Relaxed structures: AlN

In AlN, every Al atom was replaced by Ga or In. Each began in the structure of AlN, and the atoms and the lattice relaxed within its symmetry.

GaN (F-43m), held on the lattice of AlN, relaxed in PBEsol (VASP):
{"group": "F-43m", "cell": {"a": 4.378}, "sites": [["Ga", "4a", 0, 0, 0], ["N", "4d", 0.25, 0.25, 0.75]]}
